Relaxed structures: BaCu2SnS4

Hydrostatic pressure was applied to BaCu2SnS4. The atoms and the lattice relaxed at each pressure.

BaCu2SnS4 (I222), relaxed in HSE06 (VASP):
{"group": "I222", "cell": {"a": 6.382, "b": 7.472, "c": 8.207}, "sites": [["Ba", "2a", 0, 0, 0], ["Cu", "4j", 0, 0.5, 0.1698], ["S", "8k", 0.2243, 0.1754, 0.3272], ["Sn", "2c", 0, 0, 0.5]]}

BaCu2SnS4 (I222), relaxed in PBEsol (VASP):
{"group": "I222", "cell": {"a": 6.305, "b": 7.296, "c": 8.052}, "sites": [["Ba", "2a", 0, 0, 0], ["Cu", "4j", 0, 0.5, 0.1652], ["S", "8k", 0.2281, 0.1813, 0.3222], ["Sn", "2c", 0, 0, 0.5]]}

BaCu2SnS4 (I222), relaxed in r2SCAN (VASP):
{"group": "I222", "cell": {"a": 6.372, "b": 7.459, "c": 8.189}, "sites": [["Ba", "2a", 0, 0, 0], ["Cu", "4j", 0, 0.5, 0.1624], ["S", "8k", 0.2277, 0.1756, 0.3259], ["Sn", "2c", 0, 0, 0.5]]}

BaCu2SnS4 (I222), at 1 GPa, relaxed in HSE06 (VASP):
{"group": "I222", "cell": {"a": 6.357, "b": 7.339, "c": 8.099}, "sites": [["Ba", "2a", 0, 0, 0], ["Cu", "4j", 0, 0.5, 0.1735], ["S", "8k", 0.2237, 0.1794, 0.326], ["Sn", "2c", 0, 0, 0.5]]}

BaCu2SnS4 (I222), at 1 GPa, relaxed in PBEsol (VASP):
{"group": "I222", "cell": {"a": 6.282, "b": 7.196, "c": 7.962}, "sites": [["Ba", "2a", 0, 0, 0], ["Cu", "4j", 0, 0.5, 0.1678], ["S", "8k", 0.2273, 0.1846, 0.321], ["Sn", "2c", 0, 0, 0.5]]}

BaCu2SnS4 (I222), at 1 GPa, relaxed in r2SCAN (VASP):
{"group": "I222", "cell": {"a": 6.348, "b": 7.353, "c": 8.095}, "sites": [["Ba", "2a", 0, 0, 0], ["Cu", "4j", 0, 0.5, 0.165], ["S", "8k", 0.2271, 0.1788, 0.3248], ["Sn", "2c", 0, 0, 0.5]]}

BaCu2SnS4 (I222), at 2 GPa, relaxed in HSE06 (VASP):
{"group": "I222", "cell": {"a": 6.341, "b": 7.247, "c": 8.021}, "sites": [["Ba", "2a", 0, 0, 0], ["Cu", "4j", 0, 0.5, 0.1759], ["S", "8k", 0.2232, 0.1823, 0.325], ["Sn", "2c", 0, 0, 0.5]]}

BaCu2SnS4 (I222), at 2 GPa, relaxed in PBEsol (VASP):
{"group": "I222", "cell": {"a": 6.264, "b": 7.109, "c": 7.884}, "sites": [["Ba", "2a", 0, 0, 0], ["Cu", "4j", 0, 0.5, 0.1703], ["S", "8k", 0.2265, 0.1875, 0.3199], ["Sn", "2c", 0, 0, 0.5]]}

BaCu2SnS4 (I222), at 2 GPa, relaxed in r2SCAN (VASP):
{"group": "I222", "cell": {"a": 6.328, "b": 7.264, "c": 8.016}, "sites": [["Ba", "2a", 0, 0, 0], ["Cu", "4j", 0, 0.5, 0.167], ["S", "8k", 0.2265, 0.1816, 0.3238], ["Sn", "2c", 0, 0, 0.5]]}

BaCu2SnS4 (I222), at 4 GPa, relaxed in HSE06 (VASP):
{"group": "I222", "cell": {"a": 6.314, "b": 7.078, "c": 7.877}, "sites": [["Ba", "2a", 0, 0, 0], ["Cu", "4j", 0, 0.5, 0.1819], ["S", "8k", 0.222, 0.1876, 0.3234], ["Sn", "2c", 0, 0, 0.5]]}

BaCu2SnS4 (I222), at 4 GPa, relaxed in PBEsol (VASP):
{"group": "I222", "cell": {"a": 6.234, "b": 6.96, "c": 7.755}, "sites": [["Ba", "2a", 0, 0, 0], ["Cu", "4j", 0, 0.5, 0.1745], ["S", "8k", 0.2248, 0.1926, 0.3181], ["Sn", "2c", 0, 0, 0.5]]}

BaCu2SnS4 (I222), at 4 GPa, relaxed in r2SCAN (VASP):
{"group": "I222", "cell": {"a": 6.296, "b": 7.111, "c": 7.879}, "sites": [["Ba", "2a", 0, 0, 0], ["Cu", "4j", 0, 0.5, 0.1717], ["S", "8k", 0.2253, 0.1864, 0.3221], ["Sn", "2c", 0, 0, 0.5]]}
